Relaxed structures: KBe2BO3F2

Shear strain was applied to KBe2BO3F2 between [11-20] and [0001]. The strain is the decrease of the right angle between them, in hundredths of a radian. Only the atoms relaxed in the strained cells.

KBe2BO3F2 (R-3c), relaxed in r2SCAN (VASP):
{"group": "R-3c", "cell": {"a": 4.43, "c": 36.863}, "sites": [["B", "6a", 0, 0, 0.25], ["Be", "12c", 0, 0, 0.0989], ["F", "12c", 0, 0, 0.1402], ["K", "6b", 0, 0, 0], ["O", "18e", 0, 0.3095, 0.75]]}

KBe2BO3F2 (R-3c), +2.25% shear strain between [11-20] and [0001], relaxed in r2SCAN (VASP):
{"group": "P-1", "cell": {"a": 4.431, "b": 4.431, "c": 12.501, "alpha": 89.37, "beta": 80.44, "gamma": 60.0}, "sites": [["B", "2i", 0.4973, 0.7474, 0.25], ["Be", "2i", 0.1941, 0.4006, 0.2033], ["Be", "2i", 0.1983, 0.9046, 0.7034], ["F", "2i", 0.2777, 0.8618, 0.5794], ["F", "2i", 0.2783, 0.3622, 0.0794], ["K", "1a", 0, 0, 0], ["K", "1g", 0, 0.5, 0.5], ["O", "2i", 0.1871, 0.7475, 0.2508], ["O", "2i", 0.1923, 0.5626, 0.7518], ["O", "2i", 0.4966, 0.0569, 0.2509]]}

KBe2BO3F2 (R-3c), +2.25% shear strain between [11-20] and [0001], relaxed in PBEsol (VASP):
{"group": "P-1", "cell": {"a": 4.432, "b": 4.432, "c": 12.743, "alpha": 89.37, "beta": 80.63, "gamma": 60.0}, "sites": [["B", "2i", 0.4983, 0.7484, 0.25], ["Be", "2i", 0.1943, 0.4019, 0.2041], ["Be", "2i", 0.1967, 0.9042, 0.7041], ["F", "2i", 0.2744, 0.8637, 0.582], ["F", "2i", 0.2756, 0.3644, 0.0819], ["K", "1a", 0, 0, 0], ["K", "1g", 0, 0.5, 0.5], ["O", "2i", 0.1876, 0.7485, 0.2506], ["O", "2i", 0.1909, 0.5621, 0.7514], ["O", "2i", 0.4977, 0.0585, 0.2507]]}

KBe2BO3F2 (R-3c), +4.5% shear strain between [11-20] and [0001], relaxed in r2SCAN (VASP):
{"group": "P-1", "cell": {"a": 4.431, "b": 4.431, "c": 12.454, "alpha": 88.73, "beta": 81.04, "gamma": 60.01}, "sites": [["B", "2i", 0.4933, 0.7443, 0.2498], ["Be", "2i", 0.1892, 0.3996, 0.2032], ["Be", "2i", 0.2001, 0.9084, 0.7035], ["F", "2i", 0.2753, 0.364, 0.0793], ["F", "2i", 0.2758, 0.8639, 0.5796], ["K", "1a", 0, 0, 0], ["K", "1g", 0, 0.5, 0.5], ["O", "2i", 0.1824, 0.7446, 0.2515], ["O", "2i", 0.1956, 0.5659, 0.7539], ["O", "2i", 0.4919, 0.0538, 0.2519]]}

KBe2BO3F2 (R-3c), +4.5% shear strain between [11-20] and [0001], relaxed in PBEsol (VASP):
{"group": "P-1", "cell": {"a": 4.432, "b": 4.432, "c": 12.697, "alpha": 88.73, "beta": 81.24, "gamma": 60.01}, "sites": [["B", "2i", 0.4963, 0.7469, 0.25], ["Be", "2i", 0.191, 0.4024, 0.2041], ["Be", "2i", 0.1963, 0.9069, 0.7042], ["F", "2i", 0.2699, 0.8666, 0.582], ["F", "2i", 0.2725, 0.3678, 0.082], ["K", "1a", 0, 0, 0], ["K", "1g", 0, 0.5, 0.5], ["O", "2i", 0.1851, 0.7471, 0.2511], ["O", "2i", 0.1924, 0.5637, 0.7528], ["O", "2i", 0.4951, 0.057, 0.2516]]}

KBe2BO3F2 (R-3c), +6.75% shear strain between [11-20] and [0001], relaxed in r2SCAN (VASP):
{"group": "P-1", "cell": {"a": 4.431, "b": 4.431, "c": 12.409, "alpha": 88.09, "beta": 81.65, "gamma": 60.03}, "sites": [["B", "2i", 0.4887, 0.7428, 0.2501], ["Be", "2i", 0.1841, 0.3997, 0.2035], ["Be", "2i", 0.2021, 0.9106, 0.7034], ["F", "2i", 0.2724, 0.8641, 0.5796], ["F", "2i", 0.2737, 0.3652, 0.0797], ["K", "1a", 0, 0, 0], ["K", "1g", 0, 0.5, 0.5], ["O", "2i", 0.1774, 0.7431, 0.2522], ["O", "2i", 0.1998, 0.5674, 0.7558], ["O", "2i", 0.4861, 0.0523, 0.2539]]}

KBe2BO3F2 (R-3c), +6.75% shear strain between [11-20] and [0001], relaxed in PBEsol (VASP):
{"group": "P-1", "cell": {"a": 4.433, "b": 4.433, "c": 12.651, "alpha": 88.09, "beta": 81.85, "gamma": 60.03}, "sites": [["B", "2i", 0.4898, 0.743, 0.25], ["Be", "2i", 0.1839, 0.4005, 0.2043], ["Be", "2i", 0.2003, 0.9114, 0.7043], ["F", "2i", 0.2684, 0.3684, 0.0822], ["F", "2i", 0.2684, 0.8687, 0.5822], ["K", "1a", 0, 0, 0], ["K", "1g", 0, 0.5, 0.5], ["O", "2i", 0.1781, 0.7432, 0.2519], ["O", "2i", 0.1985, 0.5677, 0.755], ["O", "2i", 0.4877, 0.053, 0.2532]]}
